Relaxed structures: BaCrF6

Hydrostatic pressure was applied to BaCrF6. The atoms and the lattice relaxed at each pressure.

BaCrF6 (R-3m), spin-polarized, relaxed in r2SCAN (our DFT code):
{"group": "R-3m", "cell": {"a": 7.354, "c": 7.103}, "sites": [["Ba", "3a", 0, 0, 0], ["Cr", "3b", 0, 0, 0.5], ["F", "18h", 0.1029, 0.5514, 0.3196]]}

BaCrF6 (R-3m), spin-polarized, relaxed in PBEsol (our DFT code):
{"group": "R-3m", "cell": {"a": 7.336, "c": 7.045}, "sites": [["Ba", "3a", 0, 0, 0], ["Cr", "3b", 0, 0, 0.5], ["F", "18h", 0.103, 0.5515, 0.3211]]}

BaCrF6 (R-3m), spin-polarized, relaxed in WC (GPAW):
{"group": "R-3m", "cell": {"a": 7.354, "c": 7.058}, "sites": [["Ba", "3a", 0, 0, 0], ["Cr", "3b", 0, 0, 0.5], ["F", "18h", 0.103, 0.5515, 0.3214]]}

BaCrF6 (R-3m), spin-polarized, relaxed in SOGGA11 (VASP):
{"group": "R-3m", "cell": {"a": 8.195, "c": 7.447}, "sites": [["Ba", "3a", 0, 0, 0], ["Cr", "3b", 0, 0, 0.5], ["F", "18h", 0.1055, 0.211, 0.6499]]}

BaCrF6 (R-3m), spin-polarized, relaxed in r2SCAN+rVV10 (our DFT code):
{"group": "R-3m", "cell": {"a": 7.304, "c": 7.055}, "sites": [["Ba", "3a", 0, 0, 0], ["Cr", "3b", 0, 0, 0.5], ["F", "18h", 0.1016, 0.5508, 0.3204]]}

BaCrF6 (R-3m), spin-polarized, relaxed in LDA (SIESTA):
{"group": "R-3m", "cell": {"a": 7.185, "c": 6.915}, "sites": [["Ba", "3a", 0, 0, 0], ["Cr", "3b", 0, 0, 0.5], ["F", "18h", 0.1005, 0.5502, 0.3234]]}

BaCrF6 (R-3m), at 4 GPa, spin-polarized, relaxed in r2SCAN (our DFT code):
{"group": "R-3m", "cell": {"a": 7.219, "c": 6.969}, "sites": [["Ba", "3a", 0, 0, 0], ["Cr", "3b", 0, 0, 0.5], ["F", "18h", 0.0997, 0.5498, 0.3217]]}

BaCrF6 (R-3m), at 4 GPa, spin-polarized, relaxed in PBEsol (our DFT code):
{"group": "R-3m", "cell": {"a": 7.191, "c": 6.915}, "sites": [["Ba", "3a", 0, 0, 0], ["Cr", "3b", 0, 0, 0.5], ["F", "18h", 0.0994, 0.5497, 0.3232]]}

BaCrF6 (R-3m), at 4 GPa, spin-polarized, relaxed in SOGGA11 (VASP):
{"group": "R-3m", "cell": {"a": 7.823, "c": 7.277}, "sites": [["Ba", "3a", 0, 0, 0], ["Cr", "3b", 0, 0, 0.5], ["F", "18h", 0.1097, 0.2194, 0.6519]]}

BaCrF6 (R-3m), at 4 GPa, spin-polarized, relaxed in r2SCAN+rVV10 (our DFT code):
{"group": "R-3m", "cell": {"a": 7.182, "c": 6.926}, "sites": [["Ba", "3a", 0, 0, 0], ["Cr", "3b", 0, 0, 0.5], ["F", "18h", 0.0987, 0.5494, 0.3224]]}

BaCrF6 (R-3m), at 4 GPa, spin-polarized, relaxed in LDA (SIESTA):
{"group": "R-3m", "cell": {"a": 7.08, "c": 6.81}, "sites": [["Ba", "3a", 0, 0, 0], ["Cr", "3b", 0, 0, 0.5], ["F", "18h", 0.0979, 0.549, 0.325]]}

BaCrF6 (R-3m), at 8 GPa, spin-polarized, relaxed in r2SCAN (our DFT code):
{"group": "R-3m", "cell": {"a": 7.121, "c": 6.863}, "sites": [["Ba", "3a", 0, 0, 0], ["Cr", "3b", 0, 0, 0.5], ["F", "18h", 0.0974, 0.5487, 0.3233]]}

BaCrF6 (R-3m), at 8 GPa, spin-polarized, relaxed in PBEsol (our DFT code):
{"group": "R-3m", "cell": {"a": 7.089, "c": 6.811}, "sites": [["Ba", "3a", 0, 0, 0], ["Cr", "3b", 0, 0, 0.5], ["F", "18h", 0.097, 0.5485, 0.3248]]}

BaCrF6 (R-3m), at 8 GPa, spin-polarized, relaxed in SOGGA11 (VASP):
{"group": "R-3m", "cell": {"a": 7.578, "c": 7.14}, "sites": [["Ba", "3a", 0, 0, 0], ["Cr", "3b", 0, 0, 0.5], ["F", "18h", 0.1082, 0.5541, 0.3202]]}

BaCrF6 (R-3m), at 8 GPa, spin-polarized, relaxed in r2SCAN+rVV10 (our DFT code):
{"group": "R-3m", "cell": {"a": 7.09, "c": 6.826}, "sites": [["Ba", "3a", 0, 0, 0], ["Cr", "3b", 0, 0, 0.5], ["F", "18h", 0.0966, 0.5483, 0.3239]]}

BaCrF6 (R-3m), at 8 GPa, spin-polarized, relaxed in LDA (SIESTA):
{"group": "R-3m", "cell": {"a": 6.998, "c": 6.724}, "sites": [["Ba", "3a", 0, 0, 0], ["Cr", "3b", 0, 0, 0.5], ["F", "18h", 0.096, 0.548, 0.3263]]}

BaCrF6 (R-3m), at 12 GPa, spin-polarized, relaxed in r2SCAN (our DFT code):
{"group": "R-3m", "cell": {"a": 7.042, "c": 6.775}, "sites": [["Ba", "3a", 0, 0, 0], ["Cr", "3b", 0, 0, 0.5], ["F", "18h", 0.0957, 0.5478, 0.3246]]}

BaCrF6 (R-3m), at 12 GPa, spin-polarized, relaxed in PBEsol (our DFT code):
{"group": "R-3m", "cell": {"a": 7.008, "c": 6.725}, "sites": [["Ba", "3a", 0, 0, 0], ["Cr", "3b", 0, 0, 0.5], ["F", "18h", 0.0952, 0.5476, 0.3261]]}

BaCrF6 (R-3m), at 12 GPa, spin-polarized, relaxed in WC (GPAW):
{"group": "R-3m", "cell": {"a": 7.024, "c": 6.739}, "sites": [["Ba", "3a", 0, 0, 0], ["Cr", "3b", 0, 0, 0.5], ["F", "18h", 0.0952, 0.5476, 0.3263]]}

BaCrF6 (R-3m), at 12 GPa, spin-polarized, relaxed in SOGGA11 (VASP):
{"group": "R-3m", "cell": {"a": 7.397, "c": 7.026}, "sites": [["Ba", "3a", 0, 0, 0], ["Cr", "3b", 0, 0, 0.5], ["F", "18h", 0.1039, 0.5519, 0.3216]]}

BaCrF6 (R-3m), at 12 GPa, spin-polarized, relaxed in r2SCAN+rVV10 (our DFT code):
{"group": "R-3m", "cell": {"a": 7.015, "c": 6.742}, "sites": [["Ba", "3a", 0, 0, 0], ["Cr", "3b", 0, 0, 0.5], ["F", "18h", 0.0949, 0.5475, 0.3251]]}

BaCrF6 (R-3m), at 12 GPa, spin-polarized, relaxed in LDA (SIESTA):
{"group": "R-3m", "cell": {"a": 6.931, "c": 6.651}, "sites": [["Ba", "3a", 0, 0, 0], ["Cr", "3b", 0, 0, 0.5], ["F", "18h", 0.0945, 0.5473, 0.3274]]}
